Crystal record: FeNiB (Amm2)

The starting structure is that of Ni2B (I4/mcm), with 1/2 of the Ni replaced by Fe in one ordered arrangement.

Structure relaxed by PBE in the program VASP. Relaxed separately: the machine-learned potential MACE-MPA-0.

Computing times, on virtual CPUs of a shared server
Method | k-points | One run
PBE (VASP) | 7×6×6 | 2.9 min on 4 CPUs
MACE-MPA-0 | n/a | under 1 s on 1 CPU
One run is the wall time to compute the 12-atom cell from scratch, at fixed geometry with those k-points, plus any analysis of its bands, orbitals and charges, which differs between methods.

The density of states is a broadened average over interpolated bands, and can be 20% or more from the value at the Fermi level itself. The spins were started parallel, and another order may lie lower.

data_FeNiB
_symmetry_space_group_name_H-M 'Amm2'
_symmetry_Int_Tables_number 38
_cell_length_a 4.222
_cell_length_b 7.099
_cell_length_c 7.126
_cell_angle_alpha 90
_cell_angle_beta 90
_cell_angle_gamma 90
loop_
_atom_site_label
_atom_site_fract_x
_atom_site_fract_y
_atom_site_fract_z
B1 0.2533 0.2515 0.2504
Fe1 0.5 0.3363 0.0008
Fe2 0 0 0.331
Fe3 0.5 0 0.1671
Ni1 0.5 0 0.834
Ni2 0 0 0.6639
Ni3 0 0.1705 0.0003

Property | Method and value
Formation energy (eV/atom) | PBE gives −0.252, MACE-MPA-0 gives −0.260
Spin moment per atom (μB) | PBE gives 0.65
Volume per atom (Å³) | PBE gives 8.90, MACE-MPA-0 gives 8.97
Bulk modulus (GPa) | MACE-MPA-0 gives 225
Density of states within 0.4 eV of E_F (states/eV per atom) | PBE gives 0.82

It has no band gap in PBE, and the states at the Fermi level are mainly Fe d and Ni d.

At 0 K, MACE-MPA-0 finds no imaginary vibration at the zone centre.